Trigonal PbSnCd2Se4 from first principles

This crystal was built from PbSnZn2Te4 (R3m; itself made from PbTe by substitution) by replacing Te by Se, then replacing Zn by Cd.

Structure relaxed by r2SCAN in the program VASP. Also run on that structure: G0W0@r2SCAN (VASP). Relaxed separately: PBEsol (VASP) and the machine-learned potential PET-OMat-S.

Computing times, on virtual CPUs of a shared Intel Xeon server
Method | k-points | One run
r2SCAN (VASP) | 10×10×10 | 3.4 min on 12 CPUs
PBEsol (VASP) | 10×10×10 | 3.7 min on 2 CPUs
G0W0@r2SCAN (VASP) | 4×4×4 | 66 min on 16 CPUs
PET-OMat-S | n/a | under 1 s on 1 CPU
One run is the wall time to compute the 8-atom cell from scratch, at fixed geometry with those k-points, plus any analysis of its bands, orbitals and charges, which differs between methods.

A machine-learned potential finds that this structure, once disturbed, distorts and gains at least 55 meV per atom. The G0W0@r2SCAN gap is rough, as its basis and k-mesh aren't fully converged. Spin-orbit coupling is left out of the properties listed below, though the crystal holds Pb.

data_PbSnCd2Se4
_symmetry_space_group_name_H-M 'R3m'
_symmetry_Int_Tables_number 160
_cell_length_a 4.168
_cell_length_b 4.168
_cell_length_c 40.829
_cell_angle_alpha 90
_cell_angle_beta 90
_cell_angle_gamma 120
loop_
_atom_site_label
_atom_site_fract_x
_atom_site_fract_y
_atom_site_fract_z
Cd1 0 0 0.6228
Cd2 0 0 0.8783
Sn1 0 0 0.3714
Se1 0 0 0.9946
Se2 0 0 0.2507
Se3 0 0 0.5069
Se4 0 0 0.7479
Pb1 0 0 0.1274

Cd has 6 Se at 2.87 to 2.89 Å; Sn has 6 Se at 2.98 to 2.99 Å; Pb has 6 Se at 3.06 Å.

Method | Band gap (eV) | Formation energy (eV/atom) | Volume per atom (Å³)
r2SCAN | 0.27 | −0.591 | 25.59
G0W0@r2SCAN | 0.48 | n/a | n/a
PBEsol | 0.00 | −0.481 | 24.76
PET-OMat-S | n/a | −0.485 | 26.23

At 0 K, PET-OMat-S finds a vibration that is very soft or unstable.